Tetragonal La2Co3MnSi4 from first principles

The starting structure is that of La2Mn3FeSi4 (P-4m2), with Mn replaced by Co, and Fe replaced by Mn.

Method
VASP relaxed the atoms and the lattice in PBE, with PBE PAW potentials (Si, Mn_pv, Co, La), a 520 eV cutoff, Gaussian smearing of 0.1 eV and 7×7×3 k-points along the computed cell's own vectors. The spins are collinear and spin–orbit coupling is left out, so no moment has an orbital part. An atom's moment is the part within a sphere round it, so the atoms' moments needn't add up to the cell's. In a test, such moments on V to Ni lay typically 0.2 to 0.4 μB from measured ordered moments. In a test, a search of spin orders like the one below ended with antiparallel spins for three in four known antiferromagnets, and with parallel ones for seven in eight ferromagnets.

Computing times, on virtual CPUs of a shared server
Method | k-points | Work | Runs | Total CPU time
PBE (VASP) | 7×7×3 | 1 cell of 10 atoms, relaxed | 7 | 4.7 h
A total includes any relaxation, mostly from another method's geometry, and further runs for band edges, spin states, other properties or references, whose cells and meshes can differ.

The PBE formation energy is against the pure elements, each relaxed by the same method, and has no fitted corrections. In a test on known compounds, such values lay typically 0.05 eV per atom from measured enthalpies, and over 0.18 in one case of ten. It doesn't show whether the crystal is stable against other compounds.

Structure
The crystal is tetragonal, P-4m2 (No. 115), with a = 4.020 Å, c = 10.080 Å. These and the sites are of the conventional cell, and the computed one has 10 atoms.

Element | Site | Position | Spin moment in PBE (μB)
Si | 2g | 1/2, 0, 0.1105 | −0.02
Si | 2g | 1/2, 0, 0.3880 | 0.00
Mn | 1b | 1/2, 1/2, 0 | 0.72
Co | 1d | 0, 0, 1/2 | −0.01
Co | 1a | 0, 0, 0 | −0.12
Co | 1c | 1/2, 1/2, 1/2 | 0.02
La | 2g | 0, 1/2, 0.2493 | 0.00

Results
Property | Method and value
Net spin moment of the 10-atom cell | PBE gives 0.57 μB
Formation energy | PBE gives −0.672 eV/atom
Volume | PBE gives 16.29 Å³ per atom

In PBE the state given has parallel spins, and no gap or one of under 0.1 eV. Its spins started with sizes of 4 μB on Mn and 2.5 μB on Co. The crystal was first relaxed from a start with parallel spins, and two other patterns of signs were then tried at that geometry. The first state is the one given. The nearest other had antiparallel spins that cancel, and lay within 1 meV per atom of Mn of it, above or below. So small a difference leaves the true order open. The relaxation kept the symmetry of the atoms and their starting spins. Any distortions of under 0.02 Å were then averaged out.